Computed properties of GeSnSTe (P4/mmm)

This crystal was built from PbSnSTe (P4/mmm; itself made from PbSnSeTe by substitution) by replacing Pb by Ge.

We optimised the atoms and lattice with plane-wave PBE in GPAW, keeping the symmetry. For comparison we relaxed it with the machine-learned potential SevenNet-l3i5, r2SCAN (our DFT code) and LDA (our DFT code).

Computing times, on virtual CPUs of a shared Intel Xeon (Granite Rapids) server
Method | k-points | One run
PBE (GPAW) | 8×8×6 | not given
LDA (our DFT code) | 8×8×6 | 14 s on 1 CPU
r2SCAN (our DFT code) | 8×8×6 | 24 s on 1 CPU
SevenNet-l3i5 | n/a | under 1 s on 1 CPU
One run is the wall time to compute the 4-atom cell from scratch, at fixed geometry with those k-points, plus any analysis of its bands, orbitals and charges, which differs between methods.

A machine-learned potential finds that this structure, once disturbed, distorts and gains at least 81 meV per atom. The formation energy's elemental references include the S8 molecule.

Method | Formation energy (eV/atom) | Volume per atom (Å³) | Bulk modulus (GPa)
PBE | −0.166 | 26.33 | n/a
SevenNet-l3i5 | −0.195 | 26.47 | 54
r2SCAN | −0.122 | 25.95 | n/a
LDA | −0.223 | 24.46 | n/a

At 0 K, SevenNet-l3i5 finds it unstable, with imaginary vibration at the zone centre (down to 150i cm⁻¹).

The crystal is tetragonal (P4/mmm). Its primitive cell in POSCAR format:
GeSnSTe
1.0
4.1702 0 0
0 4.1702 0
0 0 6.0571
S Sn Te Ge
1 1 1 1
Direct
0 0 0.5
0.5 0.5 0.5
0.5 0.5 0
0 0 0

Sn has 4 S at 2.95 and 2 Te at 3.03 Å; Ge has 2 S at 3.03 and 4 Te at 2.95 Å.